CsScHf2O6 (Amm2)

CsScHf2O6 was built from KScZr2O6 (Amm2; itself made from BaTiO3 by substitution) by replacing Zr by Hf, then replacing K by Cs.

Method
VASP relaxed the cell in r2SCAN, with PBE PAW potentials (O, Sc_sv, Cs_sv, Hf_pv), a 520 eV cutoff, Gaussian smearing of 0.02 eV. That geometry also served for the hybrid HSEsol (VASP). A copy was also relaxed with PBE (VASP).

Computing times, on virtual CPUs of a shared server
Method | k-points | One run
r2SCAN (VASP) | 3×7×7 | not given
r2SCAN (GPAW) | 3×7×7 | 8.7 min on 8 CPUs
PBE (VASP) | 3×7×7 | not given
LAK (VASP) | 3×7×7 | not given
HSEsol (VASP) | 2×4×4 | not given
One run is the wall time to compute the 10-atom cell from scratch, at fixed geometry with those k-points, plus any analysis of its bands, orbitals and charges, which differs between methods.

A machine-learned potential finds that this structure, once disturbed, distorts and gains at least 35 meV per atom.

Structure
data_CsScHf2O6
_symmetry_space_group_name_H-M 'Amm2'
_symmetry_Int_Tables_number 38
_cell_length_a 8.161
_cell_length_b 5.762
_cell_length_c 6.021
_cell_angle_alpha 90
_cell_angle_beta 90
_cell_angle_gamma 90
loop_
_atom_site_label
_atom_site_fract_x
_atom_site_fract_y
_atom_site_fract_z
O1 0.2912 0.2314 0.217
O2 0 0 0.4932
O3 0.5 0 0.4612
Cs1 0 0 0.9921
Sc1 0.5 0 0.1338
Hf1 0.2525 0 0.5059

Sc has 5 O at 1.97 to 2.22 Å.

Properties
Property | Method and value
Band gap (eV) | r2SCAN gives 3.94, HSEsol gives 5.09, PBE gives 3.44
Formation energy (eV/atom) | r2SCAN gives −3.373, PBE gives −3.062
Volume per atom (Å³) | r2SCAN gives 14.16, PBE gives 14.53
Harmonic-mean hole mass (m_e) | r2SCAN gives 1.84, PBE gives 1.91

In r2SCAN the gap is indirect; the valence edge is mainly O p; the conduction edge is mainly Sc d and Hf d.

Stability
At 0 K, the machine-learned potential MACE-MPA-0+D3(BJ) finds it unstable, with imaginary vibration in a supercell of 40 atoms (down to 135i cm⁻¹).